Relaxed structures: Sc2Ge2S5

The amount of N in a sheet of Sc2Ge2S5 was varied, by putting it in place of one S atom (next to 6 Ge) in cells of 36 and 9 atoms. In each cell the atoms and the in-plane lattice relaxed.

N substituting for S (next to 6 Ge) in a sheet of Sc2Ge2S5, 5% N, relaxed in PBE (VASP):
36
Lattice="7.5295 -0.0443 0 -3.8031 6.5872 0 0 0 25.1545" pbc="T T F"
S -1.866 5.505 6.44
S 0.062 2.204 6.487
S 3.846 2.153 6.468
S 1.903 5.456 6.475
Sc 1.99 3.264 7.644
Sc 0.057 0.017 7.655
Sc -1.817 3.347 7.67
Sc 0.013 6.553 7.681
S 1.926 1.069 9.342
S 3.831 4.322 9.309
S 5.701 1.043 9.422
S -0.021 4.444 9.361
Ge -1.608 5.462 10.787
Ge 3.727 2.258 10.908
Ge -0.099 2.104 11.267
Ge 2.239 5.831 11.33
S 0.04 6.533 12.48
N -0.318 0.551 12.57
S -1.944 3.366 12.57
S 1.852 3.188 12.659
Ge 1.36 0.932 13.809
Ge 5.757 1.094 13.873
Ge -0.093 4.444 14.232
Ge 3.603 4.079 14.352
S -0.027 2.127 15.717
S 3.691 2.196 15.778
S -1.933 5.386 15.831
S 1.838 5.409 15.797
Sc 1.848 3.22 17.458
Sc 5.539 3.203 17.469
Sc -0.095 6.451 17.496
Sc 3.683 6.502 17.484
S 1.852 1.036 18.664
S 5.59 1.003 18.652
S -0.062 4.288 18.671
S 3.695 4.324 18.699

N substituting for S (next to 6 Ge) in a sheet of Sc2Ge2S5, 20% N, spin-polarized, relaxed in PBE (VASP):
9
Lattice="3.7667 -0.1176 0 -1.9852 3.2033 0 0 0 25.1545" pbc="T T F"
S -0.069 2.099 6.743
Sc -1.962 3.192 7.985
S 1.969 0.923 9.692
Ge -0.435 2.31 11.434
N -1.813 3.106 12.628
Ge 1.457 1.218 13.743
S 0.043 2.035 15.491
Sc -1.945 3.183 17.2
S 1.963 0.926 18.435
